Relaxed structures: IrCu5Al6

One point defect at a time was put into IrCu5Al6: Cu vacancy (next to 8 Al and 6 Cu); Cu vacancy (next to 8 Al, 5 Cu and 1 Ir); Cu vacancy (next to 8 Al). The perfect cell has 24 atoms. Its lattice was held, and the atoms relaxed.

A neutral Cu vacancy (next to 8 Al and 6 Cu) in IrCu5Al6 (Pmmm), 24-atom cell, relaxed in r2SCAN:
23
Lattice="5.9246 0 0 0 -6.0306 0 -2.9623 0 -8.7314" pbc="T T T"
Cu -1.481 0 -7.368
Cu -1.481 -3.015 -7.325
Cu 1.481 -3.015 -7.279
Cu 1.481 0 -7.277
Al -0.013 -4.538 -5.823
Al 2.975 -4.538 -5.823
Al -0.013 -1.493 -5.823
Al 2.975 -1.493 -5.823
Cu -1.481 -3.015 -4.38
Cu 1.481 -3.015 -4.442
Ir 1.481 0 -4.301
Ir 4.443 0 -4.319
Al -0.015 -4.446 -2.88
Al 2.977 -4.446 -2.88
Al -0.015 -1.584 -2.88
Al 2.977 -1.584 -2.88
Cu 4.443 0 -1.472
Cu 1.481 -3.015 -1.387
Cu 1.481 0 -1.445
Al 3.015 -4.498 -0.034
Al 5.872 -4.498 -0.034
Al 3.015 -1.532 -0.034
Al 5.872 -1.532 -0.034

A neutral Cu vacancy (next to 8 Al and 6 Cu) in IrCu5Al6 (Pmmm), 24-atom cell, relaxed in PBEsol:
23
Lattice="5.9235 0 0 0 -6.0363 0 -2.9618 0 -8.6995" pbc="T T T"
Cu -1.481 0 -7.353
Cu -1.481 -3.018 -7.298
Cu 1.481 -3.018 -7.243
Cu 1.481 0 -7.249
Al -0.014 -4.547 -5.804
Al 2.976 -4.547 -5.804
Al -0.014 -1.489 -5.804
Al 2.976 -1.489 -5.804
Cu -1.481 -3.018 -4.373
Cu 1.481 -3.018 -4.436
Ir 1.481 0 -4.277
Ir 4.443 0 -4.295
Al -0.016 -4.445 -2.865
Al 2.977 -4.445 -2.865
Al -0.016 -1.591 -2.865
Al 2.977 -1.591 -2.865
Cu 4.443 0 -1.471
Cu 1.481 -3.018 -1.374
Cu 1.481 0 -1.439
Al 3.02 -4.499 -0.036
Al 5.865 -4.499 -0.036
Al 3.02 -1.537 -0.036
Al 5.865 -1.537 -0.036

A neutral Cu vacancy (next to 8 Al, 5 Cu and 1 Ir) in IrCu5Al6 (Pmmm), 24-atom cell, relaxed in r2SCAN:
23
Lattice="5.9246 0 0 0 -6.0306 0 -2.9623 0 -8.7314" pbc="T T T"
Cu -1.481 -3.015 -7.437
Cu 1.481 -3.015 -7.385
Cu -1.481 0 -7.24
Cu 1.481 0 -7.237
Al 0.002 -4.44 -5.811
Al 2.961 -4.44 -5.811
Al 0.002 -1.591 -5.811
Al 2.961 -1.591 -5.811
Ir -1.481 0 -4.422
Ir 1.481 0 -4.411
Cu 4.443 -3.015 -4.287
Cu 1.481 -3.015 -4.201
Al -0.05 -4.573 -2.866
Al 3.012 -4.573 -2.866
Al -0.05 -1.458 -2.866
Al 3.012 -1.458 -2.866
Cu 1.481 0 -1.473
Cu 1.481 -3.015 -1.424
Cu 4.443 -3.015 -1.407
Al 2.999 -4.609 -0.046
Al 5.888 -4.609 -0.046
Al 2.999 -1.421 -0.046
Al 5.888 -1.421 -0.046

A neutral Cu vacancy (next to 8 Al, 5 Cu and 1 Ir) in IrCu5Al6 (Pmmm), 24-atom cell, relaxed in PBEsol:
23
Lattice="5.9235 0 0 0 -6.0363 0 -2.9618 0 -8.6995" pbc="T T T"
Cu -1.481 -3.018 -7.424
Cu 1.481 -3.018 -7.369
Cu -1.481 0 -7.208
Cu 1.481 0 -7.203
Al 0.003 -4.437 -5.791
Al 2.959 -4.437 -5.791
Al 0.003 -1.599 -5.791
Al 2.959 -1.599 -5.791
Ir -1.481 0 -4.416
Ir 1.481 0 -4.399
Cu 4.443 -3.018 -4.263
Cu 1.481 -3.018 -4.168
Al -0.054 -4.583 -2.851
Al 3.015 -4.583 -2.851
Al -0.054 -1.453 -2.851
Al 3.015 -1.453 -2.851
Cu 1.481 0 -1.474
Cu 1.481 -3.018 -1.418
Cu 4.443 -3.018 -1.4
Al 3.001 -4.621 -0.048
Al 5.884 -4.621 -0.048
Al 3.001 -1.416 -0.048
Al 5.884 -1.416 -0.048

A neutral Cu vacancy (next to 8 Al) in IrCu5Al6 (Pmmm), 24-atom cell, relaxed in r2SCAN:
{"group": "Cmmm", "cell": {"a": 5.925, "b": 17.463, "c": 6.031}, "sites": [["Al", "8m", 0.25, 0.25, 0.2368], ["Al", "16r", 0.2421, 0.4192, 0.264], ["Cu", "2d", 0, 0, 0.5], ["Cu", "4i", 0, 0.1599, 0], ["Cu", "4i", 0, 0.3371, 0], ["Cu", "4j", 0, 0.1712, 0.5], ["Cu", "4j", 0, 0.3286, 0.5], ["Ir", "2a", 0, 0, 0], ["Ir", "2b", 0, 0.5, 0]]}

A neutral Cu vacancy (next to 8 Al) in IrCu5Al6 (Pmmm), 24-atom cell, relaxed in PBEsol:
{"group": "Cmmm", "cell": {"a": 5.924, "b": 17.399, "c": 6.036}, "sites": [["Al", "8m", 0.25, 0.25, 0.2356], ["Al", "16r", 0.2419, 0.4191, 0.2648], ["Cu", "2d", 0, 0, 0.5], ["Cu", "4i", 0, 0.1592, 0], ["Cu", "4i", 0, 0.3376, 0], ["Cu", "4j", 0, 0.1718, 0.5], ["Cu", "4j", 0, 0.328, 0.5], ["Ir", "2a", 0, 0, 0], ["Ir", "2b", 0, 0.5, 0]]}
